Cs4Si2AsP3 (Cm)

Cs4Si2AsP3 was built from Cs2SiP2 (Ibam) by replacing 25% of the P by As in an ordered pattern.

Method
We optimised the atoms and lattice with plane-wave PBEsol in GPAW, keeping the symmetry. We then ran the hybrid HSE06@PBE (GPAW) on the result. For comparison we relaxed it with the machine-learned potential MACE-MPA-0.

Computing times, on virtual CPUs of a shared server
Method | k-points | One run
PBEsol (GPAW) | 5×5×5 | 2.9 min on 4 CPUs
HSE06@PBE (GPAW) | 3×3×3 | 3.5 min on 4 CPUs
MACE-MPA-0 | n/a | under 1 s on 1 CPU
One run is the wall time to compute the 10-atom cell from scratch, at fixed geometry with those k-points, plus any analysis of its bands, orbitals and charges, which differs between methods.

The HSE06@PBE k-mesh misses a band edge, which was reached by a step of 0.49 eV along the PBEsol bands. The formation energy's elemental references include orthorhombic P. In PBEsol, the conduction edge lies off the points of symmetry and was only roughly located, which at times puts the electron mass 10% or more off.

Structure
The crystal is monoclinic (Cm). Its primitive cell in extended XYZ format, in Å:
10
Lattice="7.0406 3.1105 -3.6324 -7.0406 3.1105 3.6324 7.1337 -3.1105 3.8076" pbc="T T T"
Si 7.069 1.58 0.078
Si 0.028 1.531 3.711
As 8.419 0 1.276
P 5.818 3.11 1.211
P 1.269 0 2.558
P -1.216 3.11 2.617
Cs 2.136 0 6.197
Cs 5.043 3.11 -2.42
Cs 4.981 0 2.547
Cs 2.121 3.11 1.263

Properties
Property | Method and value
Band gap (eV) | PBEsol gives 1.16, HSE06@PBE gives 1.98
Formation energy (eV/atom) | PBEsol gives −0.514, MACE-MPA-0 gives −0.490
Volume per atom (Å³) | PBEsol gives 32.80, MACE-MPA-0 gives 33.60
Harmonic-mean electron mass (m_e) | PBEsol gives 0.557
Harmonic-mean hole mass (m_e) | PBEsol gives 0.70

In PBEsol the gap is indirect; the valence edge is mainly P p and As p.

Stability
At 0 K, MACE-MPA-0 finds almost no stiffness against one strain.